Relaxed structures: HfSi2

In HfSi2, one Si atom in 20 (next to 4 Hf and 4 Si) was replaced by Li, Co or In. All runs used one cell of 30 atoms, in which the atoms and the lattice relaxed.

HfSi2 (started in C2/c), relaxed in BEEF-vdW (VASP):
{"group": "Cmcm", "cell": {"a": 3.679, "b": 14.58, "c": 3.649}, "sites": [["Hf", "4c", 0, 0.1054, 0.25], ["Si", "4c", 0, 0.2504, 0.75], ["Si", "4c", 0, 0.4459, 0.25]]}

HfSi2 (started in C2/c), relaxed in r2SCAN+rVV10 (our DFT code):
{"group": "Cmcm", "cell": {"a": 3.652, "b": 14.534, "c": 3.634}, "sites": [["Hf", "4c", 0, 0.1055, 0.25], ["Si", "4c", 0, 0.2503, 0.75], ["Si", "4c", 0, 0.4464, 0.25]]}

Li substituting for Si (next to 4 Hf and 4 Si) in HfSi2 (C2/c), 1 in 20, relaxed in r2SCAN (our DFT code):
30
Lattice="-3.6782 0 -7.306 7.3539 0 -3.6517 1.8391 -7.2262 3.653" pbc="T T T"
Hf 3.676 -1.468 -8.147
Hf 1.828 -5.715 -6.381
Hf 5.515 -5.727 -6.392
Si 0.013 -3.614 -6.416
Si 3.703 -3.613 -6.374
Si -1.894 -0.857 -6.376
Si 1.823 -0.758 -6.382
Si 5.515 -0.736 -6.392
Si 3.671 -6.49 -4.597
Si -1.839 -3.619 -4.584
Si 1.838 -3.615 -4.566
Hf 0.001 -1.503 -4.564
Hf 3.675 -1.503 -4.568
Si 0.004 -6.49 -4.534
Si 5.515 -3.619 -4.547
Hf 1.848 -5.715 -2.75
Si -0.027 -3.613 -2.757
Si 5.57 -0.857 -2.755
Hf 5.451 -5.749 -2.74
Si 3.663 -3.614 -2.715
Li 7.354 -3.592 -2.739
Si 1.853 -0.758 -2.749
Hf 0 -1.468 -0.984
Si 0 -6.39 -0.904
Si 3.677 -6.436 -0.913
Si 7.354 -6.39 -0.921
Si 1.824 -3.614 -0.904
Si 5.53 -3.614 -0.921
Hf 3.677 -1.505 -0.913
Hf 1.903 -5.749 0.915

Li substituting for Si (next to 4 Hf and 4 Si) in HfSi2 (C2/c), 1 in 20, relaxed in PBEsol (our DFT code):
30
Lattice="-3.6682 0 -7.294 7.3331 0 -3.6453 1.8341 -7.1106 3.647" pbc="T T T"
Hf 3.666 -1.435 -8.142
Hf 1.824 -5.637 -6.372
Hf 5.499 -5.646 -6.381
Si 0.013 -3.554 -6.405
Si 3.692 -3.553 -6.365
Si -1.886 -0.875 -6.368
Si 1.82 -0.777 -6.371
Si 5.499 -0.756 -6.381
Si 3.661 -6.355 -4.587
Si -1.842 -3.563 -4.584
Si 1.833 -3.559 -4.558
Hf -0.001 -1.466 -4.559
Hf 3.666 -1.466 -4.557
Si 0.004 -6.355 -4.529
Si 5.507 -3.563 -4.532
Si -0.026 -3.553 -2.751
Hf 5.441 -5.669 -2.736
Hf 1.841 -5.637 -2.744
Si 3.653 -3.554 -2.711
Li 7.333 -3.535 -2.734
Si 5.551 -0.875 -2.748
Si 1.846 -0.777 -2.745
Hf 0 -1.435 -0.974
Si 0 -6.255 -0.903
Si 3.667 -6.3 -0.911
Si 7.333 -6.255 -0.919
Si 1.81 -3.559 -0.896
Si 5.523 -3.559 -0.926
Hf 3.667 -1.468 -0.911
Hf 1.893 -5.669 0.914

Li substituting for Si (next to 4 Hf and 4 Si) in HfSi2 (C2/c), 1 in 20, relaxed in BEEF-vdW (VASP):
30
Lattice="-3.6964 0 -7.3257 7.3898 0 -3.6614 1.8482 -7.2238 3.6629" pbc="T T T"
Hf 3.694 -1.469 -8.173
Hf 1.838 -5.717 -6.398
Hf 5.542 -5.729 -6.409
Si 0.018 -3.613 -6.436
Si 3.722 -3.613 -6.387
Si -1.9 -0.868 -6.396
Si 1.833 -0.771 -6.399
Si 5.542 -0.752 -6.409
Si 3.69 -6.473 -4.608
Si -1.853 -3.616 -4.602
Si 1.847 -3.612 -4.578
Si 5.547 -3.616 -4.553
Hf 0 -1.498 -4.577
Hf 3.694 -1.498 -4.579
Si 0.004 -6.473 -4.548
Hf 1.855 -5.717 -2.757
Si -0.029 -3.613 -2.769
Si 5.593 -0.868 -2.76
Si 1.861 -0.771 -2.757
Hf 5.481 -5.748 -2.748
Si 3.675 -3.613 -2.72
Li 7.39 -3.6 -2.746
Hf 0 -1.469 -0.982
Si 0 -6.377 -0.906
Si 3.695 -6.419 -0.915
Si 7.39 -6.377 -0.924
Si 1.827 -3.612 -0.901
Si 5.563 -3.612 -0.929
Hf 3.695 -1.5 -0.915
Hf 1.909 -5.748 0.918

Li substituting for Si (next to 4 Hf and 4 Si) in HfSi2 (C2/c), 1 in 20, relaxed in r2SCAN+rVV10 (our DFT code):
30
Lattice="-3.6717 0 -7.2977 7.3401 0 -3.6472 1.8358 -7.1934 3.6488" pbc="T T T"
Hf 3.67 -1.458 -8.14
Hf 1.825 -5.694 -6.374
Hf 5.504 -5.704 -6.384
Si 0.013 -3.597 -6.409
Si 3.695 -3.596 -6.367
Si -1.89 -0.858 -6.369
Si 1.821 -0.759 -6.374
Si 5.504 -0.737 -6.384
Si 3.665 -6.456 -4.591
Si -1.838 -3.603 -4.581
Si 1.834 -3.599 -4.56
Hf 0 -1.492 -4.56
Hf 3.669 -1.492 -4.561
Si 0.004 -6.456 -4.53
Si 5.507 -3.603 -4.54
Si -0.027 -3.596 -2.754
Si 5.559 -0.858 -2.751
Hf 1.844 -5.694 -2.747
Hf 5.443 -5.726 -2.737
Si 3.656 -3.597 -2.712
Li 7.34 -3.573 -2.735
Si 1.848 -0.759 -2.746
Hf -0.001 -1.458 -0.981
Si -0.001 -6.356 -0.904
Si 3.67 -6.402 -0.911
Si 7.341 -6.356 -0.919
Si 1.818 -3.599 -0.901
Si 5.523 -3.599 -0.922
Hf 3.67 -1.495 -0.911
Hf 1.898 -5.726 0.914

Li substituting for Si (next to 4 Hf and 4 Si) in HfSi2 (C2/c), 1 in 20, relaxed in HSE06 (our DFT code):
30
Lattice="-3.6839 0 -7.299 7.3654 0 -3.6483 1.842 -7.225 3.6495" pbc="T T T"
Hf 3.683 -1.47 -8.14
Hf 1.831 -5.713 -6.374
Hf 5.524 -5.726 -6.385
Si 0.017 -3.615 -6.413
Si 3.712 -3.614 -6.364
Si -1.897 -0.87 -6.372
Si 1.827 -0.766 -6.375
Si 5.524 -0.745 -6.385
Si 3.678 -6.48 -4.592
Si -1.845 -3.618 -4.584
Si 1.841 -3.614 -4.561
Hf 0 -1.504 -4.559
Hf 3.682 -1.504 -4.563
Si 0.003 -6.48 -4.531
Si 5.527 -3.618 -4.539
Si -0.03 -3.614 -2.758
Si 5.579 -0.87 -2.75
Hf 1.85 -5.713 -2.749
Hf 5.461 -5.745 -2.737
Si 3.665 -3.615 -2.71
Li 7.365 -3.592 -2.736
Si 1.855 -0.766 -2.748
Hf -0.001 -1.47 -0.983
Si -0.001 -6.378 -0.903
Si 3.683 -6.421 -0.912
Si 7.367 -6.378 -0.921
Si 1.823 -3.613 -0.9
Si 5.542 -3.613 -0.923
Hf 3.683 -1.505 -0.912
Hf 1.904 -5.745 0.913

Co substituting for Si (next to 4 Hf and 4 Si) in HfSi2 (C2/c), 1 in 20, relaxed in r2SCAN (our DFT code):
30
Lattice="-3.6657 0 -7.2826 7.3263 0 -3.6387 1.8328 -7.2192 3.6413" pbc="T T T"
Hf 3.663 -1.502 -8.149
Hf 1.831 -5.711 -6.363
Hf 5.494 -5.726 -6.37
Si 0.02 -3.616 -6.398
Si -1.872 -0.869 -6.364
Si 1.819 -0.763 -6.359
Si 5.494 -0.738 -6.37
Si 3.691 -3.616 -6.339
Si -1.916 -3.613 -4.659
Si 3.663 -6.482 -4.57
Si 1.831 -3.612 -4.55
Hf 0.004 -1.504 -4.554
Si -0.001 -6.482 -4.531
Hf 3.657 -1.504 -4.547
Si 5.577 -3.613 -4.442
Si -0.03 -3.616 -2.762
Hf 1.831 -5.711 -2.737
Hf 5.485 -5.711 -2.726
Si 3.641 -3.616 -2.703
Co 7.327 -3.479 -2.729
Si 5.533 -0.869 -2.737
Si 1.842 -0.763 -2.742
Si 5.592 -3.608 -0.996
Hf -0.002 -1.502 -0.952
Si 0 -6.405 -0.919
Si 3.663 -6.424 -0.909
Si 7.327 -6.405 -0.9
Hf 3.663 -1.512 -0.909
Si 1.735 -3.608 -0.822
Hf 1.842 -5.711 0.907

Co substituting for Si (next to 4 Hf and 4 Si) in HfSi2 (C2/c), 1 in 20, relaxed in PBEsol (our DFT code):
30
Lattice="-3.6561 0 -7.2735 7.3084 0 -3.6348 1.828 -7.1038 3.6367" pbc="T T T"
Hf 3.654 -1.458 -8.133
Hf 1.827 -5.632 -6.355
Hf 5.481 -5.646 -6.362
Si 0.021 -3.557 -6.393
Si -1.873 -0.903 -6.357
Si 5.481 -0.753 -6.362
Si 3.687 -3.554 -6.326
Si 1.813 -0.781 -6.349
Si -1.918 -3.556 -4.659
Si 3.653 -6.351 -4.566
Hf 0.002 -1.467 -4.55
Si -0.001 -6.351 -4.524
Si 1.826 -3.554 -4.545
Hf 3.651 -1.467 -4.54
Si 5.571 -3.556 -4.431
Si -0.034 -3.554 -2.764
Hf 1.826 -5.632 -2.735
Hf 5.471 -5.637 -2.724
Si 3.631 -3.557 -2.698
Co 7.309 -3.401 -2.726
Si 5.526 -0.903 -2.733
Si 1.84 -0.781 -2.741
Si 5.587 -3.554 -1.001
Hf -0.001 -1.458 -0.957
Si 0 -6.269 -0.919
Si 3.654 -6.288 -0.908
Si 7.308 -6.269 -0.898
Hf 3.654 -1.475 -0.908
Si 1.722 -3.554 -0.816
Hf 1.838 -5.637 0.908

Co substituting for Si (next to 4 Hf and 4 Si) in HfSi2 (C2/c), 1 in 20, relaxed in BEEF-vdW (VASP):
30
Lattice="-3.6875 0 -7.3052 7.3688 0 -3.6495 1.8437 -7.2172 3.6526" pbc="T T T"
Hf 3.685 -1.498 -8.176
Hf 1.841 -5.713 -6.382
Hf 5.525 -5.727 -6.389
Si 0.021 -3.614 -6.418
Si 3.714 -3.615 -6.358
Si -1.881 -0.874 -6.384
Si 1.83 -0.778 -6.379
Si 5.525 -0.748 -6.389
Si -1.918 -3.611 -4.662
Si 3.683 -6.466 -4.582
Si 1.841 -3.608 -4.564
Hf 0.003 -1.499 -4.567
Hf 3.679 -1.499 -4.561
Si -0.001 -6.466 -4.546
Si 5.6 -3.611 -4.466
Si -0.032 -3.615 -2.771
Hf 1.841 -5.713 -2.746
Hf 5.511 -5.713 -2.734
Si 3.661 -3.614 -2.711
Co 7.369 -3.521 -2.736
Si 5.563 -0.874 -2.745
Si 1.852 -0.778 -2.749
Si 5.615 -3.606 -0.987
Hf -0.003 -1.498 -0.952
Si 0 -6.381 -0.916
Si 3.685 -6.412 -0.912
Si 7.37 -6.381 -0.907
Hf 3.685 -1.508 -0.912
Si 1.754 -3.606 -0.836
Hf 1.859 -5.713 0.911

Co substituting for Si (next to 4 Hf and 4 Si) in HfSi2 (C2/c), 1 in 20, relaxed in r2SCAN+rVV10 (our DFT code):
30
Lattice="-3.6596 0 -7.2745 7.3149 0 -3.635 1.8298 -7.1833 3.6372" pbc="T T T"
Hf 3.658 -1.49 -8.14
Hf 1.828 -5.686 -6.356
Hf 5.485 -5.702 -6.363
Si 0.019 -3.597 -6.39
Si -1.87 -0.876 -6.357
Si 1.816 -0.765 -6.351
Si 5.485 -0.737 -6.363
Si 3.686 -3.596 -6.331
Si -1.914 -3.595 -4.654
Si 3.657 -6.445 -4.566
Si -0.001 -6.445 -4.525
Si 1.828 -3.593 -4.546
Hf 0.004 -1.491 -4.549
Hf 3.652 -1.491 -4.542
Si 5.569 -3.595 -4.437
Si -0.03 -3.596 -2.76
Hf 1.827 -5.686 -2.735
Hf 5.478 -5.688 -2.724
Si 3.636 -3.597 -2.701
Co 7.315 -3.454 -2.726
Si 5.526 -0.876 -2.734
Si 1.84 -0.765 -2.74
Si 5.585 -3.591 -0.996
Hf -0.002 -1.49 -0.951
Si 0 -6.367 -0.919
Si 3.658 -6.385 -0.908
Si 7.315 -6.367 -0.898
Hf 3.658 -1.5 -0.908
Si 1.731 -3.591 -0.82
Hf 1.837 -5.688 0.907

Co substituting for Si (next to 4 Hf and 4 Si) in HfSi2 (C2/c), 1 in 20, relaxed in HSE06 (our DFT code):
30
Lattice="-3.672 0 -7.2724 7.3393 0 -3.6338 1.836 -7.2222 3.6362" pbc="T T T"
Hf 3.669 -1.5 -8.139
Hf 1.832 -5.711 -6.355
Hf 5.503 -5.73 -6.361
Si 0.016 -3.62 -6.388
Si -1.875 -0.88 -6.356
Si 1.821 -0.773 -6.35
Si 5.503 -0.744 -6.361
Si 3.699 -3.618 -6.331
Si -1.929 -3.613 -4.664
Si 3.67 -6.475 -4.563
Si -0.002 -6.475 -4.526
Si 1.834 -3.611 -4.544
Hf 0.005 -1.504 -4.546
Hf 3.663 -1.504 -4.542
Si 5.597 -3.613 -4.425
Si -0.032 -3.618 -2.757
Hf 1.836 -5.711 -2.734
Hf 5.492 -5.717 -2.72
Si 3.652 -3.62 -2.7
Co 7.34 -3.494 -2.725
Si 5.542 -0.88 -2.732
Si 1.846 -0.773 -2.738
Si 5.61 -3.609 -1
Si 0 -6.392 -0.916
Si 3.67 -6.419 -0.908
Si 7.34 -6.392 -0.9
Hf -0.002 -1.5 -0.949
Hf 3.67 -1.511 -0.908
Si 1.73 -3.609 -0.816
Hf 1.848 -5.717 0.905

In substituting for Si (next to 4 Hf and 4 Si) in HfSi2 (C2/c), 1 in 20, relaxed in r2SCAN (our DFT code):
30
Lattice="-3.6845 0 -7.312 7.3698 0 -3.6564 1.8422 -7.3332 3.656" pbc="T T T"
Hf 3.678 -1.491 -8.16
Hf 1.836 -5.783 -6.395
Hf 5.528 -5.794 -6.398
Si -0.008 -3.677 -6.386
Si 3.674 -3.67 -6.409
Si -1.86 -0.797 -6.383
Si 1.827 -0.776 -6.391
Si 5.528 -0.752 -6.398
Si 0.019 -6.573 -4.552
Si 3.666 -6.573 -4.588
Si 1.843 -3.661 -4.57
Si 5.467 -3.662 -4.635
Hf 0.003 -1.55 -4.565
Hf 3.683 -1.55 -4.575
Si -1.782 -3.662 -4.505
Hf 5.458 -5.842 -2.751
Si 3.693 -3.677 -2.755
Si 5.546 -0.797 -2.757
Hf 1.849 -5.783 -2.746
Si 0.011 -3.67 -2.731
In 7.37 -3.672 -2.742
Si 1.858 -0.776 -2.749
Si 1.909 -3.663 -0.97
Hf 0.007 -1.491 -0.98
Si 3.685 -6.561 -0.914
Si 0.004 -6.523 -0.904
Si 7.366 -6.523 -0.925
Si 5.461 -3.663 -0.859
Hf 3.685 -1.545 -0.914
Hf 1.911 -5.842 0.922

In substituting for Si (next to 4 Hf and 4 Si) in HfSi2 (C2/c), 1 in 20, relaxed in PBEsol (our DFT code):
30
Lattice="-3.6764 0 -7.3008 7.3534 0 -3.6507 1.8382 -7.2133 3.6504" pbc="T T T"
Hf 3.67 -1.454 -8.15
Hf 1.831 -5.703 -6.385
Hf 5.515 -5.714 -6.388
Si -0.011 -3.614 -6.373
Si 3.663 -3.611 -6.402
Si -1.857 -0.814 -6.375
Si 1.822 -0.793 -6.38
Si 5.515 -0.769 -6.388
Si 3.659 -6.435 -4.581
Si 1.838 -3.602 -4.563
Si 5.458 -3.604 -4.628
Hf 0.001 -1.511 -4.557
Hf 3.676 -1.511 -4.569
Si 0.018 -6.435 -4.546
Si -1.781 -3.604 -4.498
Si 3.688 -3.614 -2.753
Si 5.534 -0.814 -2.751
Hf 5.449 -5.755 -2.746
Hf 1.846 -5.703 -2.741
Si 0.014 -3.611 -2.725
In 7.353 -3.609 -2.738
Si 1.855 -0.793 -2.746
Si 1.904 -3.603 -0.966
Hf 0.006 -1.454 -0.976
Si 0.004 -6.39 -0.903
Si 3.677 -6.424 -0.913
Si 7.349 -6.39 -0.923
Si 5.45 -3.603 -0.859
Hf 3.677 -1.505 -0.913
Hf 1.904 -5.755 0.92

In substituting for Si (next to 4 Hf and 4 Si) in HfSi2 (C2/c), 1 in 20, relaxed in BEEF-vdW (VASP):
30
Lattice="-3.707 0 -7.3343 7.4157 0 -3.668 1.8535 -7.3264 3.6672" pbc="T T T"
Hf 3.701 -1.484 -8.182
Hf 1.846 -5.784 -6.415
Hf 5.562 -5.795 -6.418
Si -0.009 -3.673 -6.403
Si 3.694 -3.669 -6.431
Si -1.873 -0.81 -6.402
Si 1.836 -0.789 -6.409
Si 5.562 -0.762 -6.418
Si 5.497 -3.658 -4.656
Si 0.02 -6.555 -4.565
Si 3.688 -6.555 -4.604
Si 1.854 -3.657 -4.584
Hf 0.002 -1.543 -4.578
Hf 3.706 -1.543 -4.591
Si -1.788 -3.658 -4.512
Hf 1.862 -5.784 -2.754
Hf 5.489 -5.84 -2.76
Si 3.717 -3.673 -2.766
In 7.416 -3.67 -2.751
Si 1.872 -0.789 -2.759
Si 5.582 -0.81 -2.766
Si 0.014 -3.669 -2.738
Si 1.927 -3.658 -0.976
Hf 0.008 -1.484 -0.987
Si 0.005 -6.503 -0.905
Si 3.708 -6.543 -0.917
Si 7.411 -6.503 -0.929
Si 5.489 -3.658 -0.858
Hf 3.708 -1.537 -0.917
Hf 1.926 -5.84 0.926

In substituting for Si (next to 4 Hf and 4 Si) in HfSi2 (C2/c), 1 in 20, relaxed in r2SCAN+rVV10 (our DFT code):
30
Lattice="-3.677 0 -7.3031 7.3546 0 -3.6518 1.8385 -7.3026 3.6516" pbc="T T T"
Hf 3.671 -1.482 -8.151
Hf 1.832 -5.763 -6.387
Hf 5.516 -5.773 -6.39
Si -0.008 -3.661 -6.378
Si 3.666 -3.654 -6.401
Si -1.857 -0.797 -6.376
Si 1.823 -0.777 -6.383
Si 5.516 -0.752 -6.39
Si 3.659 -6.542 -4.582
Si 1.839 -3.647 -4.565
Si 5.457 -3.648 -4.629
Hf 0.002 -1.539 -4.559
Hf 3.676 -1.539 -4.57
Si 0.018 -6.542 -4.547
Si -1.779 -3.648 -4.5
Si 3.686 -3.661 -2.752
Si 5.535 -0.797 -2.754
Hf 1.845 -5.763 -2.742
Hf 5.448 -5.819 -2.747
Si 0.012 -3.654 -2.728
In 7.355 -3.656 -2.739
Si 1.854 -0.777 -2.746
Si 1.904 -3.648 -0.968
Hf 0.007 -1.482 -0.978
Si 0.004 -6.492 -0.903
Si 3.677 -6.53 -0.913
Si 7.35 -6.492 -0.923
Si 5.451 -3.648 -0.858
Hf 3.677 -1.535 -0.913
Hf 1.906 -5.819 0.921

In substituting for Si (next to 4 Hf and 4 Si) in HfSi2 (C2/c), 1 in 20, relaxed in HSE06 (our DFT code):
30
Lattice="-3.6925 0 -7.3034 7.3857 0 -3.652 1.8463 -7.3317 3.6517" pbc="T T T"
Hf 3.686 -1.493 -8.15
Hf 1.84 -5.781 -6.387
Hf 5.539 -5.792 -6.391
Si -0.006 -3.677 -6.379
Si 3.683 -3.671 -6.401
Si -1.864 -0.806 -6.376
Si 1.832 -0.786 -6.383
Si 5.539 -0.76 -6.391
Si 3.674 -6.562 -4.583
Si 1.847 -3.659 -4.565
Si 5.48 -3.66 -4.629
Hf 0.002 -1.551 -4.56
Hf 3.691 -1.551 -4.57
Si 0.019 -6.562 -4.547
Si -1.787 -3.66 -4.5
Si 3.699 -3.677 -2.751
Si 5.558 -0.806 -2.753
Hf 1.853 -5.781 -2.742
Hf 5.47 -5.838 -2.748
Si 0.01 -3.671 -2.728
In 7.386 -3.673 -2.739
Si 1.861 -0.786 -2.746
Si 1.913 -3.661 -0.967
Hf 0.007 -1.493 -0.979
Si 0.004 -6.511 -0.902
Si 3.693 -6.55 -0.913
Si 7.382 -6.511 -0.924
Si 5.473 -3.661 -0.859
Hf 3.693 -1.545 -0.913
Hf 1.915 -5.838 0.921
